Relaxed structures: K3LiO2

In K3LiO2 at 4 GPa, every Li atom was replaced by Na, Cu, Rb or Ag. Each began in the structure of K3LiO2, and the atoms and the lattice relaxed at 4 GPa within its symmetry.

K3NaO2 (Pn-3m), at 4 GPa, relaxed in r2SCAN (VASP):
{"group": "Pn-3m", "origin": 2, "cell": {"a": 6.025}, "sites": [["K", "6d", 0.25, 0.25, 0.75], ["Na", "2a", 0.25, 0.25, 0.25], ["O", "4b", 0, 0, 0]]}

K3NaO2 (Pn-3m), at 4 GPa, relaxed in PBEsol (Quantum ESPRESSO):
{"group": "Pn-3m", "origin": 2, "cell": {"a": 5.989}, "sites": [["K", "6d", 0.25, 0.25, 0.75], ["Na", "2a", 0.25, 0.25, 0.25], ["O", "4b", 0, 0, 0]]}

K3CuO2 (Pn-3m), at 4 GPa, relaxed in r2SCAN (VASP):
{"group": "Pn-3m", "origin": 2, "cell": {"a": 5.933}, "sites": [["Cu", "2a", 0.25, 0.25, 0.25], ["K", "6d", 0.25, 0.25, 0.75], ["O", "4b", 0, 0, 0]]}

K3CuO2 (Pn-3m), at 4 GPa, relaxed in PBEsol (Quantum ESPRESSO):
{"group": "Pn-3m", "origin": 2, "cell": {"a": 5.875}, "sites": [["Cu", "2a", 0.25, 0.25, 0.25], ["K", "6d", 0.25, 0.25, 0.75], ["O", "4b", 0, 0, 0]]}

K3RbO2 (Pn-3m), at 4 GPa, relaxed in r2SCAN (VASP):
{"group": "Pn-3m", "origin": 2, "cell": {"a": 6.264}, "sites": [["K", "6d", 0.25, 0.25, 0.75], ["O", "4b", 0, 0, 0], ["Rb", "2a", 0.25, 0.25, 0.25]]}

K3RbO2 (Pn-3m), at 4 GPa, relaxed in PBEsol (Quantum ESPRESSO):
{"group": "Pn-3m", "origin": 2, "cell": {"a": 6.208}, "sites": [["K", "6d", 0.25, 0.25, 0.75], ["O", "4b", 0, 0, 0], ["Rb", "2a", 0.25, 0.25, 0.25]]}

K3AgO2 (Pn-3m), at 4 GPa, relaxed in r2SCAN (VASP):
{"group": "Pn-3m", "origin": 2, "cell": {"a": 6.024}, "sites": [["Ag", "2a", 0.25, 0.25, 0.25], ["K", "6d", 0.25, 0.25, 0.75], ["O", "4b", 0, 0, 0]]}

K3AgO2 (Pn-3m), at 4 GPa, relaxed in PBEsol (Quantum ESPRESSO):
{"group": "Pn-3m", "origin": 2, "cell": {"a": 5.974}, "sites": [["Ag", "2a", 0.25, 0.25, 0.25], ["K", "6d", 0.25, 0.25, 0.75], ["O", "4b", 0, 0, 0]]}
